Relaxed structures: Sc3AgIn2

Films of Sc3AgIn2 with (10-10) faces were cut to different thicknesses. Each has the bulk's composition, and bare surfaces. Indices refer to the conventional cell of the ordered crystal (P-3m1). On the cubic axes of the simpler crystal in which Ag and In aren't told apart, (10-10) is of the type {211}. The in-plane lattice was held at the bulk's, and all atoms relaxed.

Sc3AgIn2 (P-3m1), relaxed in PBEsol:
{"group": "P-3m1", "cell": {"a": 4.912, "c": 12.046}, "sites": [["Ag", "2d", "1/3", "2/3", 0.8301], ["In", "1a", 0, 0, 0], ["In", "1b", 0, 0, 0.5], ["In", "2d", "1/3", "2/3", 0.3277], ["Sc", "2c", 0, 0, 0.246], ["Sc", "2d", "1/3", "2/3", 0.0817], ["Sc", "2d", "1/3", "2/3", 0.5866]]}

Sc3AgIn2 (P-3m1), relaxed in r2SCAN+rVV10:
{"group": "P-3m1", "cell": {"a": 4.942, "c": 12.12}, "sites": [["Ag", "2d", "1/3", "2/3", 0.829], ["In", "1a", 0, 0, 0], ["In", "1b", 0, 0, 0.5], ["In", "2d", "1/3", "2/3", 0.327], ["Sc", "2c", 0, 0, 0.2459], ["Sc", "2d", "1/3", "2/3", 0.0814], ["Sc", "2d", "1/3", "2/3", 0.5863]]}

The (10-10) surface of Sc3AgIn2 (P-3m1), 4.3 Å film, relaxed in r2SCAN:
12
Lattice="4.9634 0 0 0 12.1721 0 0 0 15.8363" pbc="T T F"
In 0 4.035 6.437
Sc 0 1.005 6.583
Sc 0 7.092 6.607
Ag 0 10.137 6.758
In 2.482 0 7.918
In 2.482 6.086 7.918
Sc 2.482 9.134 7.886
Sc 2.482 3.039 7.95
Ag 0 2.035 9.079
Sc 0 5.08 9.229
Sc 0 11.167 9.253
In 0 8.137 9.399

The (10-10) surface of Sc3AgIn2 (P-3m1), 4.3 Å film, relaxed in PBEsol:
12
Lattice="4.9123 0 0 0 12.0457 0 0 0 15.8363" pbc="T T F"
In 0 3.993 6.449
Sc 0 0.964 6.561
Sc 0 7.031 6.62
Ag 0 10.037 6.815
In 2.456 0 7.918
Sc 2.456 3.005 7.941
In 2.456 6.023 7.918
Sc 2.456 9.04 7.895
Ag 0 2.009 9.021
Sc 0 5.014 9.216
Sc 0 11.082 9.276
In 0 8.053 9.387

The (10-10) surface of Sc3AgIn2 (P-3m1), 4.3 Å film, relaxed in r2SCAN+rVV10:
12
Lattice="4.9424 0 0 0 12.1198 0 0 0 15.8363" pbc="T T F"
In 0 4.022 6.448
Sc 0 0.989 6.563
Sc 0 7.065 6.59
Ag 0 10.098 6.78
In 2.471 0 7.918
In 2.471 6.06 7.918
Sc 2.471 9.094 7.882
Sc 2.471 3.025 7.954
Ag 0 2.022 9.057
Sc 0 5.055 9.246
Sc 0 11.13 9.274
In 0 8.098 9.388

The (10-10) surface of Sc3AgIn2 (P-3m1), 8.5 Å film, relaxed in r2SCAN:
24
Lattice="4.9634 0 0 0 12.1721 0 0 0 20.0908" pbc="T T F"
In 0 4.085 6.558
Sc 0 7.149 6.577
Sc 0 1.064 6.758
Ag 0 10.177 6.893
In 2.482 5.89 7.544
In 2.482 11.953 7.583
Sc 2.482 8.969 7.804
Sc 2.482 2.845 7.916
Sc 0 5.178 9.431
In 0 8.215 9.403
Sc 0 11.267 9.426
Ag 0 2.254 9.496
Ag 2.482 9.918 10.594
Sc 2.482 0.905 10.665
In 2.482 3.957 10.688
Sc 2.482 6.994 10.66
Sc 0 9.327 12.175
Sc 0 3.203 12.287
In 0 0.22 12.507
In 0 6.282 12.546
Ag 2.482 1.995 13.198
Sc 2.482 11.108 13.333
Sc 2.482 5.023 13.514
In 2.482 8.087 13.533

The (10-10) surface of Sc3AgIn2 (P-3m1), 8.5 Å film, relaxed in PBEsol:
24
Lattice="4.9123 0 0 0 12.0457 0 0 0 20.0908" pbc="T T F"
In 0 4.016 6.625
Sc 0 7.07 6.649
Sc 0 1.014 6.783
Ag 0 10.05 6.964
In 2.456 5.787 7.582
In 2.456 11.774 7.599
Sc 2.456 2.759 7.902
Sc 2.456 8.834 7.859
Sc 0 5.143 9.447
Ag 0 2.243 9.486
In 0 8.146 9.454
Sc 0 11.157 9.457
Sc 2.456 0.888 10.634
In 2.456 3.9 10.637
Sc 2.456 6.902 10.644
Ag 2.456 9.803 10.605
Sc 0 3.211 12.232
Sc 0 9.287 12.189
In 0 0.271 12.492
In 0 6.258 12.509
Ag 2.456 1.995 13.127
Sc 2.456 11.032 13.308
Sc 2.456 4.976 13.442
In 2.456 8.029 13.466

The (10-10) surface of Sc3AgIn2 (P-3m1), 8.5 Å film, relaxed in r2SCAN+rVV10:
24
Lattice="4.9424 0 0 0 12.1198 0 0 0 20.0908" pbc="T T F"
In 0 4.069 6.573
Sc 0 7.124 6.572
Sc 0 1.055 6.751
Ag 0 10.136 6.911
In 2.471 5.863 7.556
In 2.471 11.897 7.596
Sc 2.471 8.928 7.812
Sc 2.471 2.83 7.921
Sc 0 5.159 9.43
In 0 8.184 9.405
Sc 0 11.224 9.432
Ag 0 2.246 9.497
Ag 2.471 9.874 10.594
Sc 2.471 0.896 10.659
In 2.471 3.936 10.685
Sc 2.471 6.961 10.66
Sc 0 9.29 12.169
Sc 0 3.191 12.278
In 0 0.223 12.495
In 0 6.256 12.534
Ag 2.471 1.983 13.18
Sc 2.471 11.065 13.34
Sc 2.471 4.995 13.519
In 2.471 8.05 13.517

The (10-10) surface of Sc3AgIn2 (P-3m1), 12.8 Å film, relaxed in r2SCAN:
36
Lattice="4.9634 0 0 0 12.1721 0 0 0 24.3453" pbc="T T F"
In 0 4.141 6.415
Sc 0 7.207 6.511
Sc 0 1.125 6.683
Ag 0 10.205 6.805
In 2.482 5.945 7.495
In 2.482 12.022 7.55
Sc 2.482 2.914 7.939
Sc 2.482 9.044 7.851
Sc 0 5.104 9.297
In 0 8.181 9.343
Sc 0 11.269 9.312
Ag 0 2.214 9.435
Sc 2.482 0.976 10.691
Sc 2.482 7.066 10.669
In 2.482 3.98 10.778
Ag 2.482 10.091 10.766
Sc 0 9.182 12.144
In 0 0 12.173
Sc 0 2.99 12.201
In 0 6.086 12.173
Ag 2.482 2.082 13.579
In 2.482 8.192 13.567
Sc 2.482 5.106 13.677
Sc 2.482 11.196 13.654
Ag 0 9.958 14.91
Sc 0 0.903 15.033
In 0 3.991 15.002
Sc 0 7.068 15.049
Sc 2.482 9.258 16.406
Sc 2.482 3.128 16.494
In 2.482 0.151 16.795
In 2.482 6.227 16.851
Ag 0 1.967 17.54
Sc 0 11.047 17.662
Sc 0 4.965 17.834
In 0 8.031 17.93

The (10-10) surface of Sc3AgIn2 (P-3m1), 12.8 Å film, relaxed in PBEsol:
36
Lattice="4.9123 0 0 0 12.0457 0 0 0 24.3453" pbc="T T F"
In 0 4.085 6.5
Sc 0 7.144 6.567
Sc 0 1.092 6.724
Ag 0 10.1 6.874
In 2.456 5.878 7.545
In 2.456 11.875 7.596
Sc 2.456 8.935 7.902
Sc 2.456 2.865 7.958
Sc 0 5.069 9.33
Ag 0 2.207 9.449
In 0 8.105 9.374
Sc 0 11.155 9.352
Sc 2.456 0.968 10.699
Sc 2.456 7 10.69
In 2.456 3.942 10.773
Ag 2.456 9.994 10.793
In 0 0 12.173
Sc 0 2.961 12.193
In 0 6.023 12.173
Sc 0 9.085 12.152
Ag 2.456 2.052 13.552
In 2.456 8.104 13.572
Sc 2.456 11.077 13.646
Sc 2.456 5.046 13.656
Ag 0 9.838 14.897
Sc 0 0.89 14.993
In 0 3.941 14.971
Sc 0 6.976 15.015
Sc 2.456 3.11 16.443
Sc 2.456 9.181 16.387
In 2.456 0.171 16.749
In 2.456 6.168 16.8
Ag 0 1.945 17.471
Sc 0 10.954 17.622
Sc 0 4.902 17.778
In 0 7.96 17.846

The (10-10) surface of Sc3AgIn2 (P-3m1), 12.8 Å film, relaxed in r2SCAN+rVV10:
36
Lattice="4.9424 0 0 0 12.1198 0 0 0 24.3453" pbc="T T F"
In 0 4.123 6.442
Sc 0 7.18 6.512
Sc 0 1.114 6.682
Ag 0 10.164 6.827
In 2.471 5.921 7.52
In 2.471 11.969 7.572
Sc 2.471 9.005 7.864
Sc 2.471 2.899 7.951
Sc 0 5.085 9.307
In 0 8.148 9.349
Sc 0 11.223 9.326
Ag 0 2.204 9.447
Sc 2.471 0.97 10.696
Sc 2.471 7.038 10.675
In 2.471 3.962 10.782
Ag 2.471 10.047 10.776
Sc 0 9.141 12.144
In 0 0 12.173
Sc 0 2.978 12.202
In 0 6.06 12.173
Ag 2.471 2.073 13.569
In 2.471 8.157 13.563
Sc 2.471 11.15 13.649
Sc 2.471 5.082 13.67
Ag 0 9.916 14.898
Sc 0 0.897 15.019
In 0 3.971 14.996
Sc 0 7.035 15.038
Sc 2.471 9.221 16.394
Sc 2.471 3.115 16.481
In 2.471 0.151 16.773
In 2.471 6.199 16.825
Ag 0 1.956 17.518
Sc 0 11.006 17.663
Sc 0 4.94 17.833
In 0 7.996 17.903
